Ga4InP4As (R3m)

This crystal was built from Ga4AlP4As (R3m; itself made from GaP by substitution) by replacing Al by In.

How was it computed?
The geometry is from PBEsol (VASP, 450 eV cutoff) under symmetry constraints. Single-point runs followed with r2SCAN (VASP). Values from the machine-learned potential PET-MAD-S 1.6 follow a separate relaxation.

Computing times, on virtual CPUs of a shared server
Method | k-points | One run
PBEsol (VASP) | 10×10×10 | 3.3 min on 6 CPUs
r2SCAN (VASP) | 10×10×10 | 4.1 min on 12 CPUs
PET-MAD-S 1.6 | n/a | under 1 s on 1 CPU
One run is the wall time to compute the 10-atom cell from scratch, at fixed geometry with those k-points, plus any analysis of its bands, orbitals and charges, which differs between methods.

The formation energy's elemental references include orthorhombic P.

Where are the atoms?
The crystal is trigonal (R3m). Its primitive cell in extended XYZ format, in Å:
10
Lattice="1.9678 3.4083 0 -1.9678 3.4083 0 0 -2.2722 16.1207" pbc="T T T"
In 0 4.544 16.064
P 0 4.544 13.526
P 0 2.272 10.417
P 0 0 7.309
P 0 2.272 0.928
Ga 0 2.272 12.776
Ga 0 0 9.668
Ga 0 4.544 6.563
Ga 0 2.272 3.268
As 0 4.544 4.115

In has 4 P at 2.48 to 2.54 Å.

What does the calculation predict?
Property | Method and value
Band gap (eV) | PBEsol gives 0.82, r2SCAN gives 1.27
Formation energy (eV/atom) | PBEsol gives −0.324, PET-MAD-S 1.6 gives −0.453
Volume per atom (Å³) | PBEsol gives 21.62, PET-MAD-S 1.6 gives 21.82
Bulk modulus (GPa) | PET-MAD-S 1.6 gives 72
Harmonic-mean electron mass (m_e) | PBEsol gives 0.098, r2SCAN gives 0.174
Harmonic-mean hole mass (m_e) | PBEsol gives 0.19, r2SCAN gives 0.24

In PBEsol the gap is direct; the valence edge is mainly P p and As p; the conduction edge is mainly Ga s and P s.

What is known of its stability?
At 0 K, PET-MAD-S 1.6 finds no imaginary vibration in a supercell of 40 atoms.